Computed properties of In2Al5P7 (R3m)

This crystal was modelled from In2Ga5P7 (R3m; itself made from GaP by substitution) by replacing Ga by Al.

Method
VASP relaxed the cell in PBEsol, with PBE PAW potentials (Al, P, In_d), a 520 eV cutoff, Gaussian smearing of 0.1 eV. That geometry also served for PBE (Quantum ESPRESSO). A copy was also relaxed with the machine-learned potential PET-OMAD-S.

Computing times, on virtual CPUs of a shared server
Method | k-points | One run
PBEsol (VASP) | 7×7×7 | not given
PBE (Quantum ESPRESSO) | 7×7×7 | 6.8 min on 6 CPUs
PET-OMAD-S | n/a | under 1 s on 1 CPU
One run is the wall time to compute the 14-atom cell from scratch, at fixed geometry with those k-points, plus any analysis of its bands, orbitals and charges, which differs between methods.

The formation energy's elemental references include orthorhombic P.

Structure
The crystal is trigonal, R3m (No. 160, hexagonal axes), with a = 3.948 Å, c = 67.780 Å. Its sites are P 3a (0, 0, 0.1056), 3a (0, 0, 0.8182), 3a (0, 0, 0.5368), 3a (0, 0, 0.2491), 3a (0, 0, 0.9677), 3a (0, 0, 0.6801), 3a (0, 0, 0.3928); Al 3a (0, 0, 0.0024), 3a (0, 0, 0.7151), 3a (0, 0, 0.4278), 3a (0, 0, 0.1406), 3a (0, 0, 0.5715); In 3a (0, 0, 0.8557), 3a (0, 0, 0.2866).

Stability
At 0 K, PET-OMAD-S finds no imaginary vibration in a supercell of 56 atoms.

Properties
Property | PBEsol | PET-OMAD-S | PBE
Band gap (eV) | 1.03 | n/a | 1.16
Formation energy (eV/atom) | −0.447 | −0.444 | n/a
Volume per atom (Å³) | 21.79 | 21.79 | n/a
Bulk modulus (GPa) | n/a | 77 | n/a
Harmonic-mean electron mass (m_e) | 0.349 | n/a | 0.360
Harmonic-mean hole mass (m_e) | 0.35 | n/a | 0.36

In PBEsol the gap is indirect; the valence edge is mainly P p; the conduction edge is mainly Al p and P s. mBJ in the program VASP has no result, as it failed a test of convergence.